Relaxed structures: GeO2

The outermost plane of Ge on both faces of a (001) film of GeO2 was replaced by Nb, Sn or W. The film has 15 atoms in its cell. They relaxed, at the in-plane lattice that an earlier step gave it.

A (001) film of GeO2, about 7 Å thick, relaxed in PBEsol (VASP):
15
Lattice="4.4353 0 0 0 4.4353 0 0 0 18.7739" pbc="T T F"
O 3.463 0.972 6.336
O 0.972 3.463 6.336
Ge 2.218 2.218 6.67
Ge 0 0 7.828
O 1.323 1.323 7.973
O 3.113 3.113 7.973
O 3.57 0.865 9.387
Ge 2.218 2.218 9.387
O 0.865 3.57 9.387
O 1.323 1.323 10.801
O 3.113 3.113 10.801
Ge 0 0 10.946
Ge 2.218 2.218 12.104
O 3.463 0.972 12.438
O 0.972 3.463 12.438

A (001) film of GeO2, about 7 Å thick, with Nb for the outermost Ge, relaxed in PBEsol (VASP):
15
Lattice="4.4353 0 0 0 4.4353 0 0 0 19.1237" pbc="T T F"
O 3.555 0.88 6.623
Nb 2.218 2.218 6.641
O 0.88 3.555 6.623
Ge 0 0 8.035
O 1.338 1.338 8.102
O 3.098 3.098 8.102
O 3.58 0.855 9.562
Ge 2.218 2.218 9.562
O 0.855 3.58 9.562
O 1.338 1.338 11.021
O 3.098 3.098 11.021
Ge 0 0 11.089
O 3.555 0.88 12.5
Nb 2.218 2.218 12.483
O 0.88 3.555 12.5

A (001) film of GeO2, about 7 Å thick, with Sn for the outermost Ge, relaxed in PBEsol (VASP):
15
Lattice="4.4353 0 0 0 4.4353 0 0 0 19.1237" pbc="T T F"
O 3.597 0.838 6.436
O 0.838 3.597 6.436
Sn 2.218 2.218 6.622
Ge 0 0 8.042
O 1.312 1.312 8.161
O 3.123 3.123 8.161
O 3.563 0.872 9.562
Ge 2.218 2.218 9.562
O 0.872 3.563 9.562
O 1.312 1.312 10.962
O 3.123 3.123 10.962
Ge 0 0 11.082
Sn 2.218 2.218 12.502
O 3.597 0.838 12.688
O 0.838 3.597 12.688

A (001) film of GeO2, about 7 Å thick, with W for the outermost Ge, relaxed in PBEsol (VASP):
15
Lattice="4.4353 0 0 0 4.4353 0 0 0 19.1237" pbc="T T F"
O 3.531 0.904 6.539
O 0.904 3.531 6.539
W 2.218 2.218 6.615
Ge 0 0 8.009
O 1.341 1.341 8.058
O 3.094 3.094 8.058
O 3.579 0.856 9.562
Ge 2.218 2.218 9.562
O 0.856 3.579 9.562
Ge 0 0 11.115
O 1.341 1.341 11.065
O 3.094 3.094 11.065
W 2.218 2.218 12.508
O 3.531 0.904 12.585
O 0.904 3.531 12.585
